Monoclinic Cs3La3Si2Br4 from first principles

Cs3La3Si2Br4 was modelled from Cs3La3Si2I4 (Cc; itself made from Ba3SiI2 by substitution) by replacing I by Br.

Method
Our DFT code relaxed the cell in PBE, with our DFT code's soft PAW datasets, plane waves to 420 eV, Gaussian smearing of 0.02 eV. That geometry also served for the hybrid HSE06@PBE (GPAW). A copy was also relaxed with the machine-learned potential PET-OMat-S+D3(BJ).

Computing times, on virtual CPUs of a shared Intel Xeon (Granite Rapids) server
Method | k-points | One run
PBE (our DFT code) | 3×3×2 | 5.3 min on 2 CPUs
r2SCAN (our DFT code) | 3×3×2 | 82 s on 4 CPUs
HSE06@PBE (GPAW) | 2×2×1 | not given
PET-OMat-S+D3(BJ) | n/a | under 1 s on 1 CPU
One run is the wall time to compute the 24-atom cell from scratch, at fixed geometry with those k-points, plus any analysis of its bands, orbitals and charges, which differs between methods.

The formation energy's elemental references include the Br2 molecule.

Structure
data_Cs3La3Si2Br4
_symmetry_space_group_name_H-M 'Cc'
_symmetry_Int_Tables_number 9
_cell_length_a 9.712
_cell_length_b 14.081
_cell_length_c 15.244
_cell_angle_alpha 90
_cell_angle_beta 104.78
_cell_angle_gamma 90
loop_
_atom_site_label
_atom_site_fract_x
_atom_site_fract_y
_atom_site_fract_z
Si1 0.4315 0.6245 0.1618
Si2 0.234 0.3799 0.3257
Br1 0.2259 0.1235 0.7815
Br2 0.1129 0.4268 0.0445
Br3 0.2198 0.1391 0.5145
Br4 0.4412 0.2217 0.0999
Cs1 0.3342 0.1238 0.3072
Cs2 0.3244 0.6367 0.3773
Cs3 0.1235 0.1051 0.9922
La1 0.4709 0.171 0.6898
La2 0.3967 0.4203 0.1936
La3 0.185 0.644 0.0119

Stability
At 0 K, PBE finds no imaginary vibration at the zone centre.

Properties
Method | Band gap (eV) | Formation energy (eV/atom) | Volume per atom (Å³) | Bulk modulus (GPa)
PBE | 0.70 | −1.116 | 41.99 | 17
HSE06@PBE | 1.20 | n/a | n/a | n/a
PET-OMat-S+D3(BJ) | n/a | −1.183 | 39.83 | 19

In PBE the gap is direct.